Relaxed structures: Fe4Pt5

In Fe4Pt5, every Pt atom was replaced by Ni or Ag. Each began in the structure of Fe4Pt5, and the atoms and the lattice relaxed within its symmetry.

Fe4Pt5 (I4/mmm), spin-polarized, relaxed in r2SCAN+rVV10:
{"group": "I4/mmm", "cell": {"a": 8.0, "c": 3.951}, "sites": [["Fe", "8i", 0, 0.3354, 0], ["Pt", "2a", 0, 0, 0], ["Pt", "8h", 0.1705, 0.1705, 0.5]]}

Fe4Pt5 (I4/mmm), spin-polarized, relaxed in HSE06:
{"group": "I4/mmm", "cell": {"a": 8.004, "c": 4.053}, "sites": [["Fe", "8i", 0, 0.3314, 0], ["Pt", "2a", 0, 0, 0], ["Pt", "8h", 0.1703, 0.1703, 0.5]]}

Fe4Ag5 (I4/mmm), spin-polarized, relaxed in PBEsol:
{"group": "I4/mmm", "cell": {"a": 8.258, "c": 3.842}, "sites": [["Ag", "2a", 0, 0, 0], ["Ag", "8h", 0.1695, 0.1695, 0.5], ["Fe", "8i", 0, 0.361, 0]]}

Fe4Ag5 (I4/mmm), spin-polarized, relaxed in r2SCAN+rVV10:
{"group": "I4/mmm", "cell": {"a": 8.301, "c": 3.921}, "sites": [["Ag", "2a", 0, 0, 0], ["Ag", "8h", 0.1693, 0.1693, 0.5], ["Fe", "8i", 0, 0.3592, 0]]}

Fe4Ag5 (I4/mmm), spin-polarized, relaxed in HSE06 (doubtful: it relaxed to a cell whose proportions differ from the given one's by over 8%):
{"group": "I4/mmm", "cell": {"a": 8.821, "c": 3.691}, "sites": [["Ag", "2a", 0, 0, 0], ["Ag", "8h", 0.1678, 0.1678, 0.5], ["Fe", "8i", 0, 0.3558, 0]]}

Fe4Ag5 (I4/mmm), held on the lattice of Fe4Pt5, spin-polarized, relaxed in r2SCAN:
{"group": "I4/mmm", "cell": {"a": 8.025, "c": 3.973}, "sites": [["Ag", "2a", 0, 0, 0], ["Ag", "8h", 0.1699, 0.1699, 0.5], ["Fe", "8i", 0, 0.3574, 0]]}

Fe4Ag5 (I4/mmm), held on the lattice of Fe4Pt5, spin-polarized, relaxed in PBEsol:
{"group": "I4/mmm", "cell": {"a": 8.038, "c": 3.805}, "sites": [["Ag", "2a", 0, 0, 0], ["Ag", "8h", 0.1697, 0.1697, 0.5], ["Fe", "8i", 0, 0.3593, 0]]}

Fe4Ag5 (I4/mmm), held on the lattice of Fe4Pt5, spin-polarized, relaxed in r2SCAN+rVV10:
{"group": "I4/mmm", "cell": {"a": 7.999, "c": 3.951}, "sites": [["Ag", "2a", 0, 0, 0], ["Ag", "8h", 0.1699, 0.1699, 0.5], ["Fe", "8i", 0, 0.357, 0]]}

Fe4Ag5 (I4/mmm), held on the lattice of Fe4Pt5, spin-polarized, relaxed in HSE06:
{"group": "I4/mmm", "cell": {"a": 8.004, "c": 4.053}, "sites": [["Ag", "2a", 0, 0, 0], ["Ag", "8h", 0.1698, 0.1698, 0.5], ["Fe", "8i", 0, 0.356, 0]]}
